Sr3Eu2Ga9 (R-3m)

The starting structure is that of Sr5Al9 (R-3m), with the Sr on one of its sites replaced by Eu, and Al replaced by Ga.

Method
VASP relaxed the atoms and the lattice in PBE+U, with PBE PAW potentials (Ga_d, Sr_sv, Eu), a 520 eV cutoff, Gaussian smearing of 0.1 eV, U = 6 eV on Eu f and 5×5×5 k-points along the computed cell's own vectors. The spins are collinear and spin–orbit coupling is left out, so no moment has an orbital part. An atom's moment is the part within a sphere round it, so the atoms' moments needn't add up to the cell's. In a test, a search of spin orders like the one below ended with antiparallel spins for three in four known antiferromagnets, and with parallel ones for seven in eight ferromagnets.

Computing times, on virtual CPUs of a shared Intel Xeon server
Method | k-points | Work | Runs | Total CPU time
PBE+U (VASP) | 5×5×5 | 1 cell of 14 atoms, relaxed | 9 | 34 h
A total includes any relaxation, mostly from another method's geometry, and further runs for band edges, spin states, other properties or references, whose cells and meshes can differ.

The PBE+U formation energy is against the pure elements, each relaxed by the same method, and has no fitted corrections. In a test on known compounds, such values lay typically 0.05 eV per atom from measured enthalpies, and over 0.18 in one case of ten. It doesn't show whether the crystal is stable against other compounds.

Results
Net spin moment of the 14-atom cell: PBE+U gives 0.00 μB
Formation energy: PBE+U gives −0.442 eV/atom
Volume: PBE+U gives 24.17 Å³ per atom

In PBE+U the state given has antiparallel spins that cancel, and no gap or one of under 0.1 eV. Its spins started with sizes of 7 μB on Eu. The crystal was first relaxed from a start with parallel spins, and two other patterns of signs were then tried at that geometry. The lower lay 2 meV per atom of Eu below the first state, so it was relaxed in its turn and is the one given. The first had parallel spins, with a net moment of 14.20 μB for this cell. So small a difference leaves the true order open. The relaxation kept the symmetry of the atoms and their starting spins. Any distortions of under 0.02 Å were then averaged out.

Structure
The crystal is trigonal (R-3m). Its 14-atom cell in extended XYZ format, in Å:
14
Lattice="2.8886 5.0032 0 -2.8886 5.0032 0 0 -3.3354 11.7072" pbc="T T T"
Ga 0 0 0
Ga 0 6.671 7.263
Ga 0 0 4.444
Ga 0 4.941 9.345
Ga -1.39 2.533 9.345
Ga 1.39 2.533 9.345
Ga -1.39 4.138 2.362
Ga 0 1.73 2.362
Ga 1.39 4.138 2.362
Sr 0 3.335 5.854
Sr 0 6.671 0.591
Sr 0 0 11.116
Eu 0 6.671 4.104
Eu 0 0 7.603

Spin moments in μB, in the same order of atoms:
PBE+U: 0.00 0.00 0.00 0.00 0.00 0.00 0.00 0.00 0.00 0.00 0.00 0.00 6.75 −6.75